Relaxed structures: BaMgAu2Al2

Films of BaMgAu2Al2 with (11-20) faces were cut to different thicknesses. Each has the bulk's composition, and bare surfaces. The in-plane lattice was held at the bulk's, and all atoms relaxed.

BaMgAu2Al2 (P-3m1), relaxed in PBEsol:
{"group": "P-3m1", "cell": {"a": 4.484, "c": 7.799}, "sites": [["Al", "2d", "1/3", "2/3", 0.6775], ["Au", "2d", "1/3", "2/3", 0.3224], ["Ba", "1a", 0, 0, 0], ["Mg", "1b", 0, 0, 0.5]]}

BaMgAu2Al2 (P-3m1), relaxed in r2SCAN+D4:
{"group": "P-3m1", "cell": {"a": 4.489, "c": 7.884}, "sites": [["Al", "2d", "1/3", "2/3", 0.6731], ["Au", "2d", "1/3", "2/3", 0.3225], ["Ba", "1a", 0, 0, 0], ["Mg", "1b", 0, 0, 0.5]]}

The (11-20) surface of BaMgAu2Al2 (P-3m1), 4.5 Å film, relaxed in r2SCAN:
12
Lattice="7.9183 0 0 0 7.7995 0 0 0 15.2421" pbc="T T F"
Al 2.776 1.163 6.335
Mg 3.959 3.9 6.349
Al 5.142 6.637 6.335
Ba 0 3.9 6.559
Au 5.377 1.34 6.794
Au 2.541 6.46 6.794
Au 2.541 2.56 8.448
Au 5.377 5.24 8.448
Ba 0 0 8.684
Mg 3.959 0 8.893
Al 5.142 2.737 8.907
Al 2.776 5.062 8.907

The (11-20) surface of BaMgAu2Al2 (P-3m1), 4.5 Å film, relaxed in PBEsol:
12
Lattice="7.7991 0 0 0 7.767 0 0 0 15.2421" pbc="T T F"
Al 2.743 1.11 6.323
Mg 3.9 3.884 6.319
Al 5.056 6.657 6.323
Ba 0 3.884 6.612
Au 5.321 1.384 6.799
Au 2.478 6.383 6.799
Au 2.478 2.499 8.443
Au 5.321 5.268 8.443
Ba 0 0 8.63
Mg 3.9 0 8.923
Al 5.056 2.773 8.919
Al 2.743 4.994 8.919

The (11-20) surface of BaMgAu2Al2 (P-3m1), 4.5 Å film, relaxed in r2SCAN+D4:
12
Lattice="7.8846 0 0 0 7.7755 0 0 0 15.2421" pbc="T T F"
Al 2.77 1.145 6.327
Mg 3.942 3.888 6.343
Al 5.115 6.631 6.327
Ba 0 3.888 6.545
Au 5.364 1.352 6.799
Au 2.521 6.424 6.799
Au 2.521 2.536 8.444
Au 5.364 5.239 8.444
Ba 0 0 8.697
Mg 3.942 0 8.9
Al 5.115 2.743 8.916
Al 2.77 5.032 8.916

The (11-20) surface of BaMgAu2Al2 (P-3m1), 6.7 Å film, relaxed in r2SCAN:
18
Lattice="7.9183 0 0 0 7.7995 0 0 0 17.4843" pbc="T T F"
Ba 0 3.9 6.337
Al 2.73 1.178 6.412
Mg 3.959 3.9 6.421
Al 5.189 6.621 6.412
Au 5.315 1.383 6.644
Au 2.603 6.417 6.644
Ba 0 0 8.742
Mg 3.959 0 8.742
Au 2.543 2.476 8.742
Al 5.392 2.78 8.742
Al 2.526 5.02 8.742
Au 5.375 5.324 8.742
Au 5.315 1.383 10.84
Au 2.603 6.417 10.84
Al 2.73 1.178 11.072
Ba 0 3.9 11.148
Mg 3.959 3.9 11.064
Al 5.189 6.621 11.072

The (11-20) surface of BaMgAu2Al2 (P-3m1), 6.7 Å film, relaxed in PBEsol:
18
Lattice="7.7991 0 0 0 7.767 0 0 0 17.4843" pbc="T T F"
Al 2.656 1.177 6.416
Ba 0 3.884 6.414
Mg 3.9 3.884 6.354
Al 5.143 6.59 6.416
Au 5.241 1.379 6.634
Au 2.558 6.388 6.634
Ba 0 0 8.742
Mg 3.9 0 8.742
Au 2.465 2.462 8.742
Al 5.259 2.769 8.742
Al 2.54 4.998 8.742
Au 5.334 5.305 8.742
Au 5.241 1.379 10.85
Au 2.558 6.388 10.85
Al 2.656 1.177 11.068
Ba 0 3.884 11.07
Mg 3.9 3.884 11.13
Al 5.143 6.59 11.068

The (11-20) surface of BaMgAu2Al2 (P-3m1), 6.7 Å film, relaxed in r2SCAN+D4:
18
Lattice="7.8846 0 0 0 7.7755 0 0 0 17.4843" pbc="T T F"
Ba 0 3.888 6.328
Al 2.715 1.175 6.413
Mg 3.942 3.888 6.419
Al 5.169 6.6 6.413
Au 5.302 1.381 6.645
Au 2.583 6.395 6.645
Ba 0 0 8.742
Mg 3.942 0 8.742
Au 2.526 2.465 8.742
Al 5.372 2.773 8.742
Al 2.513 5.002 8.742
Au 5.358 5.31 8.742
Au 5.302 1.381 10.839
Au 2.583 6.395 10.839
Al 2.715 1.175 11.072
Mg 3.942 3.888 11.066
Al 5.169 6.6 11.072
Ba 0 3.888 11.156

The (11-20) surface of BaMgAu2Al2 (P-3m1), 9.0 Å film, relaxed in r2SCAN:
24
Lattice="7.9183 0 0 0 7.7995 0 0 0 19.7264" pbc="T T F"
Ba 0 3.9 6.335
Al 2.773 1.191 6.431
Al 5.145 6.608 6.431
Mg 3.959 3.9 6.506
Au 5.324 1.374 6.66
Au 2.594 6.426 6.66
Ba 0 0 8.595
Au 2.537 2.53 8.706
Au 5.381 5.269 8.706
Mg 3.959 0 8.836
Al 5.437 2.678 8.777
Al 2.481 5.122 8.777
Al 2.481 1.222 10.949
Mg 3.959 3.9 10.891
Al 5.437 6.577 10.949
Au 5.381 1.369 11.02
Au 2.537 6.43 11.02
Ba 0 3.9 11.132
Au 2.594 2.526 13.066
Au 5.324 5.273 13.066
Mg 3.959 0 13.22
Al 5.145 2.708 13.295
Al 2.773 5.091 13.295
Ba 0 0 13.391

The (11-20) surface of BaMgAu2Al2 (P-3m1), 9.0 Å film, relaxed in PBEsol:
24
Lattice="7.7991 0 0 0 7.767 0 0 0 19.7264" pbc="T T F"
Al 2.698 1.191 6.432
Ba 0 3.884 6.396
Al 5.102 6.576 6.432
Mg 3.9 3.884 6.483
Au 5.252 1.367 6.657
Au 2.547 6.4 6.657
Ba 0 0 8.61
Au 2.486 2.525 8.703
Au 5.313 5.242 8.703
Mg 3.9 0 8.827
Al 5.366 2.662 8.782
Al 2.433 5.105 8.782
Al 2.433 1.222 10.944
Mg 3.9 3.884 10.9
Al 5.366 6.545 10.944
Au 5.313 1.358 11.023
Au 2.486 6.409 11.023
Ba 0 3.884 11.117
Au 2.547 2.517 13.07
Au 5.252 5.25 13.07
Mg 3.9 0 13.244
Ba 0 0 13.33
Al 5.102 2.693 13.294
Al 2.698 5.074 13.294

The (11-20) surface of BaMgAu2Al2 (P-3m1), 9.0 Å film, relaxed in r2SCAN+D4:
24
Lattice="7.8846 0 0 0 7.7755 0 0 0 19.7264" pbc="T T F"
Ba 0 3.888 6.329
Al 2.754 1.19 6.434
Al 5.13 6.585 6.434
Mg 3.942 3.888 6.506
Au 5.306 1.37 6.661
Au 2.578 6.405 6.661
Ba 0 0 8.6
Au 2.52 2.522 8.711
Au 5.365 5.254 8.711
Mg 3.942 0 8.833
Al 5.414 2.672 8.778
Al 2.471 5.104 8.778
Al 2.471 1.216 10.949
Mg 3.942 3.888 10.893
Al 5.414 6.559 10.949
Au 5.365 1.366 11.015
Au 2.52 6.41 11.015
Ba 0 3.888 11.126
Au 2.578 2.517 13.065
Au 5.306 5.258 13.065
Mg 3.942 0 13.22
Al 5.13 2.698 13.293
Al 2.754 5.078 13.293
Ba 0 0 13.398
